Crystal record: MgPb3O4 (P-43m)

MgPb3O4 was modelled from MgCd3O4 (P-43m) by replacing Cd by Pb.

We optimised the atoms and lattice with plane-wave r2SCAN in our DFT code, keeping the symmetry. For comparison we relaxed it with the hybrid HSE06 (our DFT code), PBEsol (our DFT code) and the machine-learned potential MACE-MPA-0.

Computing times, on virtual CPUs of a shared AMD EPYC server
Method | k-points | One run
r2SCAN (our DFT code) | 8×8×8 | 56 s on 1 CPU
r2SCAN (VASP) | 8×8×8 | not given
PBEsol (our DFT code) | 8×8×8 | 33 s on 1 CPU
SCAN (VASP) | 8×8×8 | not given
HSE06 (our DFT code) | 8×8×8 | 2.7 min on 8 CPUs
HISS (our DFT code) | 8×8×8 | 69 s on 8 CPUs
MACE-MPA-0 | n/a | under 1 s on 1 CPU
One run is the wall time to compute the 8-atom cell from scratch, at fixed geometry with those k-points, plus any analysis of its bands, orbitals and charges, which differs between methods.

A machine-learned potential finds that this structure, once disturbed, distorts and gains at least 48 meV per atom. Spin-orbit coupling is left out of the properties listed below, though the crystal holds Pb.

The crystal is cubic (P-43m). Its primitive cell in POSCAR format:
MgPb3O4
1.0
3.7674 0 3.7674
3.7674 0 -3.7674
0 5.3279 0
O Mg Pb
4 1 3
Direct
0.2192 0.2192 0.2192
0.2192 0.7808 0.7808
0.7808 0.7808 0.2192
0.7808 0.2192 0.7808
0 0 0
0 0.5 0.5
0.5 0 0.5
0.5 0.5 0

Mg has 4 O at 2.02 Å; Pb has 4 O at 2.42 Å.

Property | r2SCAN | HSE06 | PBEsol | MACE-MPA-0
Band gap (eV) | 0.51 | 0.99 | 0.32 | n/a
Formation energy (eV/atom) | −1.343 | −1.138 | −1.245 | −1.407
Volume per atom (Å³) | 18.91 | 18.97 | 18.76 | 19.56
Harmonic-mean electron mass (m_e) | 0.764 | 0.724 | 0.791 | n/a
Harmonic-mean hole mass (m_e) | 1.01 | 0.94 | 1.01 | n/a
Highest TO phonon at Γ (cm⁻¹) | 454 | 453 | 440 | 394

In r2SCAN the gap is indirect; the valence edge is mainly O p and Pb s; the conduction edge is mainly Pb p and O p.

At 0 K, r2SCAN finds it unstable, with imaginary vibration at the zone centre (down to 170i cm⁻¹).